Relaxed structures: GeSiO4

Biaxial strain was applied to GeSiO4 in the (010) plane. Positive strain is tensile. Indices refer to the conventional cell of the ordered crystal (P21/c). On the tetragonal axes of the simpler crystal in which Si and Ge aren't told apart, (010) is of the type {100}. The atoms and the rest of the lattice relaxed, so that the only stress is the imposed one.

GeSiO4 (P21/c), -2.4% biaxial strain in the (010) plane, relaxed in PBE (Quantum ESPRESSO):
{"group": "P2_1/c", "cell": {"a": 5.047, "b": 4.478, "c": 5.046, "beta": 114.35}, "sites": [["Ge", "2a", 0, 0, 0], ["O", "4e", 0.1585, 0.6704, 0.867], ["O", "4e", 0.3638, 0.1915, 0.1616], ["Si", "2d", 0.5, 0, 0.5]]}

GeSiO4 (P21/c), -1.2% biaxial strain in the (010) plane, relaxed in PBE (Quantum ESPRESSO):
{"group": "P2_1/c", "cell": {"a": 5.109, "b": 4.425, "c": 5.108, "beta": 114.35}, "sites": [["Ge", "2a", 0, 0, 0], ["O", "4e", 0.1615, 0.6756, 0.8638], ["O", "4e", 0.3609, 0.1967, 0.1643], ["Si", "2d", 0.5, 0, 0.5]]}

GeSiO4 (P21/c), +1.2% biaxial strain in the (010) plane, relaxed in PBE (Quantum ESPRESSO):
{"group": "P2_1/c", "cell": {"a": 5.233, "b": 4.322, "c": 5.232, "beta": 114.35}, "sites": [["Ge", "2a", 0, 0, 0], ["O", "4e", 0.1666, 0.6848, 0.8584], ["O", "4e", 0.3564, 0.2056, 0.1683], ["Si", "2d", 0.5, 0, 0.5]]}

GeSiO4 (P21/c), +2.4% biaxial strain in the (010) plane, relaxed in PBE (Quantum ESPRESSO):
{"group": "P2_1/c", "cell": {"a": 5.295, "b": 4.275, "c": 5.294, "beta": 114.35}, "sites": [["Ge", "2a", 0, 0, 0], ["O", "4e", 0.1684, 0.6881, 0.8565], ["O", "4e", 0.355, 0.2086, 0.1693], ["Si", "2d", 0.5, 0, 0.5]]}

GeSiO4 (P21/c), +2.4% biaxial strain in the (010) plane, other dimensions held, relaxed in PBE (Quantum ESPRESSO):
{"group": "P2_1/c", "cell": {"a": 5.295, "b": 4.372, "c": 5.294, "beta": 114.35}, "sites": [["Ge", "2a", 0, 0, 0], ["O", "4e", 0.1673, 0.6834, 0.8581], ["O", "4e", 0.3561, 0.2036, 0.1688], ["Si", "2d", 0.5, 0, 0.5]]}
